Trigonal LaIn2BO6 from first principles

LaIn2BO6 was derived from LaGa2BO6 (R32; itself made from LaCrO3 by substitution) by replacing Ga by In.

The geometry is from PBE (VASP, 520 eV cutoff) under symmetry constraints. Single-point runs followed with the hybrid HSE06 (VASP). Values from the machine-learned potential MACE-MPA-0 follow a separate relaxation.

Computing times, on virtual CPUs of a shared server
Method | k-points | One run
PBE (VASP) | 6×6×6 | 3.8 min on 1 CPU
TPSS (VASP) | 6×6×6 | 3.8 min on 4 CPUs
HSE06 (VASP) | 3×3×3 | 7.9 min on 4 CPUs
MACE-MPA-0 | n/a | 1.5 s on 1 CPU
One run is the wall time to compute the 10-atom cell from scratch, at fixed geometry with those k-points, plus any analysis of its bands, orbitals and charges, which differs between methods.

A machine-learned potential finds that this structure, once disturbed, distorts and gains at least 244 meV per atom. The HSE06 k-mesh misses a band edge, which was reached by a step of 0.08 eV along the PBE bands.

The crystal is trigonal (R32). Its primitive cell in extended XYZ format, in Å:
10
Lattice="2.6969 1.5571 5.2247 -2.6969 1.5571 5.2247 0 -3.1142 5.2247" pbc="T T T"
B 0 0 0
O 1.094 1.894 7.837
O 1.094 -1.894 7.837
O -2.187 0 7.837
O 1.979 0.313 5.225
O -1.26 1.557 5.225
O -0.718 -1.87 5.225
In 0 0 3.939
In 0 0 11.735
La 0 0 7.837

La has 3 O at 2.19 Å; In has 6 O at 2.11 to 2.38 Å; B has 3 O at 1.44 Å.

Property | Method and value
Band gap (eV) | PBE gives 0.60, HSE06 gives 2.00
Formation energy (eV/atom) | PBE gives −1.936, MACE-MPA-0 gives −2.084
Volume per atom (Å³) | PBE gives 13.16, MACE-MPA-0 gives 13.15
Bulk modulus (GPa) | MACE-MPA-0 gives 97
Harmonic-mean electron mass (m_e) | PBE gives 0.386

In PBE the gap is indirect; the valence edge is mainly O p.

At 0 K, MACE-MPA-0 finds it unstable, with imaginary vibration at the zone centre (down to 76i cm⁻¹).